Relaxed structures: BaMg2PtAu

In BaMg2PtAu, a fraction x of the Au atoms was replaced by Ag. Every composition used one cell of 15 atoms with 3 of these sites, and the atoms and the lattice relaxed.

BaMg2PtAu (Fmm2), relaxed in PBEsol (our DFT code):
{"group": "Fmm2", "cell": {"a": 6.185, "b": 6.196, "c": 12.151}, "sites": [["Au", "4a", 0, 0, 0.3833], ["Ba", "4a", 0, 0, 0.0005], ["Mg", "8b", 0.25, 0.25, 0.2415], ["Pt", "4a", 0, 0, 0.6128]]}

BaMg2PtAu (Fmm2), relaxed in SCAN+rVV10 (VASP):
{"group": "Fmm2", "cell": {"a": 6.202, "b": 6.215, "c": 12.002}, "sites": [["Au", "4a", 0, 0, 0.619], ["Ba", "4a", 0, 0, 0.0001], ["Mg", "8b", 0.25, 0.25, 0.2581], ["Pt", "4a", 0, 0, 0.3852]]}

Ba3Mg6Pt3AgAu2 (Fmm2), relaxed in SCAN+rVV10 (VASP):
{"group": "Fmm2", "cell": {"a": 6.219, "b": 18.701, "c": 12.033}, "sites": [["Ag", "4a", 0, 0, 0.7174], ["Au", "8c", 0, 0.1662, 0.2143], ["Ba", "4a", 0, 0, 0.3345], ["Ba", "8c", 0, 0.1681, 0.8334], ["Mg", "8b", 0.25, 0.25, 0.0757], ["Mg", "16e", 0.2481, 0.0845, 0.0735], ["Pt", "4a", 0, 0, 0.9496], ["Pt", "8c", 0, 0.167, 0.4481]]}

Ba3Mg6Pt3AgAu2 (Fmm2), relaxed in r2SCAN (our DFT code):
{"group": "Fmm2", "cell": {"a": 6.264, "b": 18.842, "c": 12.264}, "sites": [["Ag", "4a", 0, 0, 0.0525], ["Au", "8c", 0, 0.1662, 0.5484], ["Ba", "4a", 0, 0, 0.6677], ["Ba", "8c", 0, 0.1682, 0.1665], ["Mg", "8b", 0.25, 0.25, 0.4082], ["Mg", "16e", 0.2483, 0.0843, 0.4061], ["Pt", "4a", 0, 0, 0.2834], ["Pt", "8c", 0, 0.1671, 0.7824]]}

Ba3Mg6Pt3AgAu2 (Fmm2), relaxed in HSE06 (our DFT code):
{"group": "Fmm2", "cell": {"a": 6.308, "b": 18.97, "c": 12.265}, "sites": [["Ag", "4a", 0, 0, 0.9468], ["Au", "8c", 0, 0.1661, 0.4506], ["Ba", "4a", 0, 0, 0.332], ["Ba", "8c", 0, 0.1684, 0.8335], ["Mg", "8b", 0.25, 0.25, 0.0925], ["Mg", "16e", 0.2481, 0.0845, 0.5948], ["Pt", "4a", 0, 0, 0.7155], ["Pt", "8c", 0, 0.1672, 0.2171]]}

Ba3Mg6Pt3Ag2Au (Fmm2), relaxed in HSE06 (our DFT code):
{"group": "Fmm2", "cell": {"a": 6.329, "b": 19.037, "c": 12.312}, "sites": [["Ag", "8c", 0, 0.1675, 0.8867], ["Au", "4a", 0, 0, 0.3827], ["Ba", "4a", 0, 0, 0], ["Ba", "8c", 0, 0.1647, 0.5016], ["Mg", "8b", 0.25, 0.25, 0.2362], ["Mg", "16e", 0.248, 0.0822, 0.2389], ["Pt", "4a", 0, 0, 0.6163], ["Pt", "8c", 0, 0.1661, 0.1176]]}

BaMg2PtAg (Fmm2), relaxed in PBEsol (our DFT code):
{"group": "Fmm2", "cell": {"a": 6.237, "b": 6.247, "c": 12.22}, "sites": [["Ag", "4a", 0, 0, 0.614], ["Ba", "4a", 0, 0, 0.9974], ["Mg", "8b", 0.25, 0.25, 0.2612], ["Pt", "4a", 0, 0, 0.3867]]}

BaMg2PtAg (Fmm2), relaxed in SCAN+rVV10 (VASP):
{"group": "Fmm2", "cell": {"a": 6.251, "b": 6.265, "c": 12.129}, "sites": [["Ag", "4a", 0, 0, 0.6161], ["Ba", "4a", 0, 0, 0.9979], ["Mg", "8b", 0.25, 0.25, 0.2612], ["Pt", "4a", 0, 0, 0.3841]]}
